Relaxed structures: BaSr2Mn2Si4O14

In BaSr2Mn2Si4O14, a fraction x of the Mn atoms was replaced by Fe. Every composition used one cell of 23 atoms with 2 of these sites, and the atoms and the lattice relaxed.

BaSr2Mn2Si4O14 (C2), spin-polarized, relaxed in r2SCAN (VASP):
{"group": "C2", "cell": {"a": 14.661, "b": 7.789, "c": 5.165, "beta": 93.43}, "sites": [["Ba", "2a", 0, 0.0025, 0], ["Mn", "2a", 0, 0.5293, 0], ["Mn", "2b", 0, 0.3359, 0.5], ["O", "4c", 0.0597, 0.3533, 0.1935], ["O", "4c", 0.0618, 0.7046, 0.2204], ["O", "4c", 0.0963, 0.1457, 0.6345], ["O", "4c", 0.099, 0.5132, 0.6692], ["O", "4c", 0.1622, 0.8301, 0.6235], ["O", "4c", 0.1837, 0.0343, 0.2083], ["O", "4c", 0.2272, 0.5881, 0.3305], ["Si", "4c", 0.1307, 0.6524, 0.4621], ["Si", "4c", 0.1739, 0.0299, 0.5141], ["Sr", "4c", 0.2039, 0.3243, 0.9811]]}

BaSr2Mn2Si4O14 (C2), spin-polarized, relaxed in PBEsol (VASP):
{"group": "C2", "cell": {"a": 14.624, "b": 7.763, "c": 5.145, "beta": 93.64}, "sites": [["Ba", "2a", 0, 0.0031, 0], ["Mn", "2a", 0, 0.5299, 0], ["Mn", "2b", 0, 0.3361, 0.5], ["O", "4c", 0.0597, 0.3545, 0.1945], ["O", "4c", 0.0599, 0.7063, 0.2202], ["O", "4c", 0.0953, 0.146, 0.638], ["O", "4c", 0.0997, 0.5101, 0.6713], ["O", "4c", 0.1626, 0.829, 0.6279], ["O", "4c", 0.1832, 0.0343, 0.2065], ["O", "4c", 0.227, 0.5889, 0.3251], ["Si", "4c", 0.1303, 0.6514, 0.4618], ["Si", "4c", 0.1736, 0.0299, 0.5153], ["Sr", "4c", 0.2034, 0.3247, 0.9813]]}

BaSr2Fe2Si4O14 (C2), spin-polarized, relaxed in PBEsol (VASP):
{"group": "C2", "cell": {"a": 14.603, "b": 7.781, "c": 5.126, "beta": 93.96}, "sites": [["Ba", "2a", 0, 0, 0], ["Fe", "2a", 0, 0.529, 0], ["Fe", "2b", 0, 0.3292, 0.5], ["O", "4c", 0.0588, 0.7055, 0.2196], ["O", "4c", 0.0628, 0.3622, 0.1857], ["O", "4c", 0.0948, 0.145, 0.6341], ["O", "4c", 0.0999, 0.5117, 0.6784], ["O", "4c", 0.1621, 0.8292, 0.6261], ["O", "4c", 0.1819, 0.0346, 0.2027], ["O", "4c", 0.2266, 0.5882, 0.3281], ["Si", "4c", 0.1294, 0.6499, 0.4635], ["Si", "4c", 0.1736, 0.0291, 0.5128], ["Sr", "4c", 0.2046, 0.3251, 0.9784]]}
